Relaxed structures: Ge2Sb2Te5

Biaxial strain was applied to Ge2Sb2Te5 in the (100) plane. Positive strain is tensile. Indices refer to the conventional cell of the ordered crystal (Cm). On the tetragonal axes of the simpler crystal in which Ge and Sb aren't told apart, (100) is of the type {100}. The atoms and the rest of the lattice relaxed, so that the only stress is the imposed one.

Ge2Sb2Te5 (Cm), +1.2% biaxial strain in the (100) plane, relaxed in r2SCAN (VASP):
{"group": "Cm", "cell": {"a": 13.676, "b": 6.156, "c": 9.705, "beta": 134.47}, "sites": [["Ge", "2a", 0.0768, 0, 0.3535], ["Ge", "2a", 0.4844, 0, 0.9726], ["Sb", "2a", 0.1807, 0.5, 0.7927], ["Sb", "2a", 0.3156, 0, 0.202], ["Te", "2a", 0.0057, 0, 0.0143], ["Te", "2a", 0.1055, 0.5, 0.4107], ["Te", "2a", 0.2151, 0, 0.8172], ["Te", "2a", 0.3113, 0.5, 0.2148], ["Te", "2a", 0.4049, 0, 0.6222]]}

Ge2Sb2Te5 (Cm), +1.2% biaxial strain in the (100) plane, relaxed in PBEsol (GPAW):
{"group": "Cm", "cell": {"a": 13.382, "b": 6.068, "c": 9.427, "beta": 134.6}, "sites": [["Ge", "2a", 0.2781, 0, 0.1883], ["Ge", "2a", 0.4946, 0, 0.0096], ["Sb", "2a", 0.1134, 0, 0.4232], ["Sb", "2a", 0.391, 0.5, 0.5733], ["Te", "2a", 0.0045, 0, 0.0038], ["Te", "2a", 0.0994, 0.5, 0.3966], ["Te", "2a", 0.214, 0, 0.8178], ["Te", "2a", 0.2967, 0.5, 0.1866], ["Te", "2a", 0.4082, 0, 0.6008]]}

Ge2Sb2Te5 (Cm), +2.4% biaxial strain in the (100) plane, relaxed in r2SCAN (VASP):
{"group": "Cm", "cell": {"a": 13.57, "b": 6.229, "c": 9.585, "beta": 133.65}, "sites": [["Ge", "2a", 0.2778, 0, 0.1663], ["Ge", "2a", 0.4803, 0, 0.9951], ["Sb", "2a", 0.1117, 0, 0.4009], ["Sb", "2a", 0.3784, 0.5, 0.5569], ["Te", "2a", 0.0163, 0, 0.0206], ["Te", "2a", 0.1073, 0.5, 0.4129], ["Te", "2a", 0.2177, 0, 0.83], ["Te", "2a", 0.3028, 0.5, 0.1995], ["Te", "2a", 0.4077, 0, 0.6178]]}

Ge2Sb2Te5 (Cm), +2.4% biaxial strain in the (100) plane, relaxed in PBEsol (GPAW):
{"group": "Cm", "cell": {"a": 13.374, "b": 6.14, "c": 9.379, "beta": 133.88}, "sites": [["Ge", "2a", 0.2777, 0, 0.1839], ["Ge", "2a", 0.4913, 0, 0.0066], ["Sb", "2a", 0.1133, 0, 0.4197], ["Sb", "2a", 0.3868, 0.5, 0.5683], ["Te", "2a", 0.0082, 0, 0.0088], ["Te", "2a", 0.1017, 0.5, 0.4017], ["Te", "2a", 0.2159, 0, 0.8213], ["Te", "2a", 0.2986, 0.5, 0.1885], ["Te", "2a", 0.4064, 0, 0.6012]]}

Ge2Sb2Te5 (Cm), +3.6% biaxial strain in the (100) plane, relaxed in r2SCAN (VASP) (doubtful):
{"group": "Cm", "cell": {"a": 13.568, "b": 6.302, "c": 9.549, "beta": 132.95}, "sites": [["Ge", "2a", 0.2783, 0, 0.1662], ["Ge", "2a", 0.4781, 0, 0.9904], ["Sb", "2a", 0.1107, 0, 0.4], ["Sb", "2a", 0.3747, 0.5, 0.5545], ["Te", "2a", 0.0193, 0, 0.0233], ["Te", "2a", 0.1084, 0.5, 0.4157], ["Te", "2a", 0.2199, 0, 0.8323], ["Te", "2a", 0.3049, 0.5, 0.2011], ["Te", "2a", 0.4056, 0, 0.6166]]}

Ge2Sb2Te5 (Cm), +3.6% biaxial strain in the (100) plane, relaxed in PBEsol (GPAW):
{"group": "Cm", "cell": {"a": 13.34, "b": 6.212, "c": 9.319, "beta": 133.03}, "sites": [["Ge", "2a", 0.2779, 0, 0.1787], ["Ge", "2a", 0.4888, 0, 0.0038], ["Sb", "2a", 0.1125, 0, 0.4137], ["Sb", "2a", 0.3819, 0.5, 0.5632], ["Te", "2a", 0.0115, 0, 0.013], ["Te", "2a", 0.1038, 0.5, 0.4081], ["Te", "2a", 0.2183, 0, 0.8257], ["Te", "2a", 0.3003, 0.5, 0.1899], ["Te", "2a", 0.405, 0, 0.604]]}

Ge2Sb2Te5 (Cm), +3.6% biaxial strain in the (100) plane, other dimensions held, relaxed in r2SCAN (VASP):
{"group": "Cm", "cell": {"a": 13.834, "b": 6.302, "c": 9.814, "beta": 134.11}, "sites": [["Ge", "2a", 0.0134, 0.5, 0.0304], ["Ge", "2a", 0.2283, 0.5, 0.6528], ["Sb", "2a", 0.1206, 0, 0.801], ["Sb", "2a", 0.3825, 0.5, 0.2005], ["Te", "2a", 0.1051, 0.5, 0.7961], ["Te", "2a", 0.1922, 0, 0.588], ["Te", "2a", 0.2768, 0.5, 0.3699], ["Te", "2a", 0.3936, 0, 0.1778], ["Te", "2a", 0.4875, 0.5, 0.9837]]}

Ge2Sb2Te5 (Cm), +3.6% biaxial strain in the (100) plane, other dimensions held, relaxed in PBEsol (GPAW):
{"group": "Cm", "cell": {"a": 13.564, "b": 6.212, "c": 9.468, "beta": 134.02}, "sites": [["Ge", "2a", 0.0108, 0.5, 0.0263], ["Ge", "2a", 0.2232, 0.5, 0.6324], ["Sb", "2a", 0.1158, 0, 0.7977], ["Sb", "2a", 0.3868, 0.5, 0.1959], ["Te", "2a", 0.0992, 0.5, 0.7946], ["Te", "2a", 0.1992, 0, 0.5899], ["Te", "2a", 0.281, 0.5, 0.3843], ["Te", "2a", 0.3957, 0, 0.192], ["Te", "2a", 0.4883, 0.5, 0.987]]}
